Relaxed structures from a DFT study of Cl on O's site in ZrSiO4 (I41/amd)

They can include metastable forms and reference structures, such as a clean host or a free molecule. Learned potentials proposed many of the starting structures, and made any amorphous part.

A periodic cell (ClO63Si16Zr16, charge -1), relaxed in DD-RSH-CAM:
96
Lattice="6.6226 -6.6226 5.988 6.6226 6.6226 5.988 -6.6226 -6.6226 5.988" pbc="T T T"
O -1.225 -1.803 2.669
O 1.212 -1.803 2.669
Si -0.007 -1.73 3.731
Zr 3.258 1.665 3.743
O 3.269 -0.451 4.137
O 3.316 -2.876 4.152
O -0.007 -2.923 4.827
O -0.007 -0.492 4.783
Zr -0.008 -5.079 5.216
Si 3.294 -1.658 5.214
O -4.532 -4.949 5.633
O 4.517 -4.949 5.632
O 4.516 1.654 5.647
O -2.12 -4.988 5.662
O 2.106 -4.989 5.661
O 2.102 1.626 5.692
O 2.096 -1.666 6.296
O 4.518 -1.634 6.262
Si -3.343 -4.965 6.729
Si 3.329 -4.965 6.729
Zr -0.007 -1.712 6.712
Zr 6.616 -1.603 6.68
Si 3.318 1.651 6.739
Zr 6.616 4.74 6.669
O 6.615 -3.682 7.047
O -0.007 -6.184 7.128
O 6.616 0.436 7.088
O 6.616 2.773 7.14
O -0.007 -3.779 7.15
Cl 6.617 -6.219 7.362
O -3.37 -6.171 7.807
O 3.356 -6.17 7.807
O -3.351 -3.751 7.797
O 3.337 -3.751 7.797
O 3.298 0.451 7.813
O 3.315 2.857 7.812
Zr -3.339 -8.287 8.217
Zr 3.325 -8.287 8.219
Si -0.007 -4.984 8.216
Zr 3.333 -1.632 8.216
Si 6.616 1.573 8.231
O -1.231 -8.273 8.633
O 1.217 -8.272 8.633
O -1.219 -1.684 8.632
O 1.205 -1.683 8.632
O 5.341 -1.425 8.614
O 7.89 -1.425 8.614
Si 6.616 -3.935 8.672
O -1.221 -4.994 9.285
O 1.208 -4.995 9.285
O 5.406 1.604 9.294
O 7.826 1.603 9.294
O 5.401 -4.778 9.427
O 7.831 -4.778 9.427
Si 6.616 -1.861 9.631
Si -0.007 -8.284 9.676
Zr 3.351 -4.957 9.732
Si -0.007 -1.669 9.695
Zr 3.305 1.644 9.731
Zr 9.927 1.644 9.73
O 3.293 -9.499 10.14
O 3.341 -7.073 10.125
O 3.327 -2.855 10.138
O 9.905 -2.855 10.138
O 3.251 -0.435 10.164
O 9.98 -0.435 10.164
O -0.007 -9.488 10.739
O -0.007 -7.079 10.76
O -0.007 -2.918 10.751
O -0.007 -0.484 10.783
O 6.616 -0.537 10.763
O 6.616 -2.855 11.024
Zr -0.007 -11.551 11.174
Si 3.315 -8.281 11.201
Zr -0.006 -5.018 11.173
Si 3.293 -1.655 11.218
Si 9.938 -1.655 11.218
Zr 6.616 -4.996 11.302
O 2.093 -4.969 11.636
O 4.507 -4.996 11.681
O 2.091 -8.257 12.25
O 4.513 -8.289 12.284
O 2.075 -1.724 12.28
O 11.156 -1.724 12.28
O 4.476 -1.631 12.315
O 8.756 -1.63 12.315
Si 3.291 -4.972 12.728
Zr 6.616 -1.664 12.693
O 6.616 -6.223 13.151
O 6.617 -3.797 13.2
O 3.311 -6.172 13.801
O 3.293 -3.765 13.8
Zr 3.277 -8.255 14.203
Si 6.616 -5.018 14.229
O 5.405 -5.003 15.296
O 7.827 -5.003 15.296

A periodic cell (ClO63Si16Zr16, net moment 1 μB), relaxed in DD-RSH-CAM:
96
Lattice="6.6226 -6.6226 5.988 6.6226 6.6226 5.988 -6.6226 -6.6226 5.988" pbc="T T T"
O -1.241 -1.802 2.716
O 1.226 -1.737 2.702
Si -0.005 -1.686 3.74
Zr 3.335 1.656 3.747
O 3.318 -2.868 4.154
O 3.308 -0.441 4.155
O -0.018 -0.425 4.766
O 0.01 -2.866 4.855
Si 3.31 -1.655 5.223
Zr -0.015 -4.96 5.255
O 4.506 -4.918 5.61
O -4.579 -4.988 5.661
O -2.141 -4.97 5.659
O 2.093 -4.97 5.661
O 2.106 1.641 5.677
O 4.522 1.64 5.653
O 2.102 -1.65 6.298
O 4.523 -1.655 6.298
Si -3.356 -4.971 6.729
Si 3.314 -4.957 6.719
Zr -0.002 -1.664 6.716
Zr 6.625 -1.616 6.708
Si 3.319 1.641 6.739
Zr 6.653 4.721 6.675
O -0.013 -6.161 7.145
O 6.656 -3.65 7.146
O 6.629 2.689 7.121
O -0.009 -3.753 7.165
O 6.609 0.354 7.191
Cl 6.279 -6.227 7.303
O -3.358 -6.168 7.817
O 3.338 -6.16 7.806
O -3.336 -3.756 7.795
O 3.311 -3.752 7.796
O 3.329 0.434 7.812
O 3.3 2.838 7.823
Zr -3.336 -8.289 8.209
Zr 3.334 -8.3 8.206
Si -0.005 -4.965 8.228
Zr 3.313 -1.661 8.225
Si 6.614 1.567 8.253
Si 6.623 -4.564 8.429
O -1.216 -8.266 8.635
O 1.211 -8.264 8.634
O -1.21 -1.656 8.623
O 1.211 -1.648 8.614
O 5.414 -1.675 8.67
O 7.835 -1.659 8.667
O -1.215 -4.983 9.298
O 1.209 -4.989 9.293
O 5.406 1.628 9.322
O 7.818 1.621 9.325
O 7.852 -4.801 9.382
O 5.4 -4.685 9.427
Si -0.002 -8.263 9.693
Zr 3.284 -4.961 9.735
Si 0.004 -1.654 9.694
Si 6.626 -1.626 9.741
Zr 3.321 1.646 9.729
Zr 9.903 1.653 9.725
O 3.333 -7.07 10.133
O 3.301 -2.868 10.134
O 9.926 -2.87 10.131
O 3.321 -0.452 10.141
O 9.935 -0.453 10.15
O 3.27 -9.506 10.158
O 0.02 -2.919 10.708
O 0.006 -0.434 10.742
O -0.002 -9.482 10.754
O -0.003 -7.068 10.785
O 6.652 -2.823 10.833
O 6.616 -0.412 10.799
Zr -0.012 -11.542 11.083
Si 3.31 -8.279 11.211
Zr -0.003 -4.998 11.209
Si 3.348 -1.665 11.216
Si 9.908 -1.67 11.22
Zr 6.618 -4.944 11.282
O 2.096 -4.994 11.636
O 4.509 -4.985 11.673
O 2.098 -8.258 12.285
O 4.517 -8.283 12.289
O 2.184 -1.702 12.309
O 4.568 -1.653 12.275
O 11.076 -1.736 12.309
O 8.69 -1.641 12.285
Si 3.294 -4.984 12.729
Zr 6.626 -1.631 12.714
O 6.62 -6.178 13.124
O 6.622 -3.758 13.131
O 3.286 -6.188 13.806
O 3.297 -3.779 13.805
Zr 3.31 -8.284 14.214
Si 6.619 -4.97 14.187
O 5.413 -4.959 15.259
O 7.823 -4.961 15.264
